Cubic Mn6CdO8 from first principles

The starting structure is that of Cu6CdO8 (Fm-3m), with Cu replaced by Mn.

VASP relaxed the atoms and the lattice in PBE+U, with PBE PAW potentials (O, Mn_pv, Cd), a 520 eV cutoff, Gaussian smearing of 0.05 eV, U = 3.9 eV on Mn d and 4×4×4 k-points along the computed cell's own vectors. r2SCAN was run once at that geometry, with no U, from the same starting spins. The spins are collinear and spin–orbit coupling is left out, so no moment has an orbital part. An atom's moment is the part within a sphere round it, so the atoms' moments needn't add up to the cell's. In a test, such moments on V to Ni lay typically 0.2 to 0.4 μB from measured ordered moments. In a test, a search of spin orders like the one below ended with antiparallel spins for three in four known antiferromagnets, and with parallel ones for seven in eight ferromagnets.

Computing times, on virtual CPUs of a shared server
Method | k-points | Work | Runs | Total CPU time
PBE+U (VASP) | 4×4×4 | 1 cell of 15 atoms, relaxed | 5 | 58 min
r2SCAN (VASP) | 4×4×4 | 1 cell of 15 atoms, fixed geometry | 1 | 14 min
A total includes any relaxation, mostly from another method's geometry, and further runs for band edges, spin states, other properties or references, whose cells and meshes can differ.

In a metal, r2SCAN tends to overstate moments. The PBE+U formation energy is against the pure elements, each relaxed by the same method but with no U on Mn. It includes the fitted corrections of Wang et al. (2021) that the Materials Project uses: −0.687 eV for each O and −1.668 eV for each Mn. In a test on known compounds, such values lay typically 0.05 eV per atom from measured enthalpies, and over 0.18 in one case of ten. It doesn't show whether the crystal is stable against other compounds.

Property | Method and value
Net spin moment of the 15-atom cell | PBE+U gives 26.01 μB, r2SCAN gives 25.99 μB
Formation energy | PBE+U gives −1.683 eV/atom
Volume | PBE+U gives 15.10 Å³ per atom

In PBE+U the state given has parallel spins, and no gap or one of under 0.1 eV. Its spins started with sizes of 5 μB on Mn. The crystal was first relaxed from a start with parallel spins, and two other patterns of signs were then tried at that geometry. The first state is the one given. The nearest other had antiparallel spins that don't cancel, with a net moment of 16.99 μB for this cell, and lay 44 meV per atom of Mn above it. An order that wasn't tried may lie lower. The relaxation kept the symmetry of the atoms and their starting spins. Any distortions of under 0.02 Å were then averaged out.

The crystal is cubic, Fm-3m (No. 225), with a = 9.677 Å. These and the sites are of the conventional cell, and the computed one has 15 atoms.

Element | Site | Position | Spin moment in PBE+U (μB) | Spin moment in r2SCAN (μB)
O | 32f | 0.1452, 0.1452, 0.1452 | −0.07 | 0.00
Mn | 24d | 0, 1/4, 1/4 | 4.27 | 4.12
Cd | 4a | 0, 0, 0 | 0.03 | 0.03